Crystal record: Hg2GaAlS4 (I-4)

This crystal was built from Au2InAlS4 (I-4; itself made from Ag2InAlS4 by substitution) by replacing In by Y, then replacing Y by Ga, then replacing Au by Hg.

Method
PBE: plane-wave DFT (VASP), gave the structure
MACE-MPA-0: machine-learned potential, relaxed for itself

Computing times, on virtual CPUs of a shared server
Method | k-points | One run
PBE (VASP) | 8×8×8 | 3.5 min on 2 CPUs
MACE-MPA-0 | n/a | under 1 s on 1 CPU
One run is the wall time to compute the 8-atom cell from scratch, at fixed geometry with those k-points, plus any analysis of its bands, orbitals and charges, which differs between methods.

The cell's proportions changed by 22% as it relaxed. A machine-learned potential finds that this structure, once disturbed, distorts and gains at least 98 meV per atom. The density of states is a broadened average over interpolated bands, and can be 20% or more from the value at the Fermi level itself. The formation energy's elemental references include the S8 molecule.

Structure
The crystal is tetragonal (I-4). Its primitive cell in fractional coordinates:
a, b, c = 6.678, 6.678, 6.678 Å; α, β, γ = 123.01°, 123.01°, 84.87°
Al 0.25 0.75 0.5
S 0.1273 0.0502 0.4296
S 0.6206 0.6977 0.5704
S 0.3023 0.8727 0.9229
S 0.9498 0.3794 0.0771
Ga 0 0 0
Hg 0.75 0.25 0.5
Hg 0.5 0.5 0

Properties
Formation energy (eV/atom): PBE gives −0.383, MACE-MPA-0 gives −0.404
Volume per atom (Å³): PBE gives 25.02, MACE-MPA-0 gives 25.00
Density of states at E_F (states/eV per atom): PBE gives 0.70

It has no band gap in PBE, and the states at the Fermi level are mainly Hg s and S p.

Stability
At 0 K, MACE-MPA-0 finds it unstable, with imaginary vibration at the zone centre (down to 27i cm⁻¹).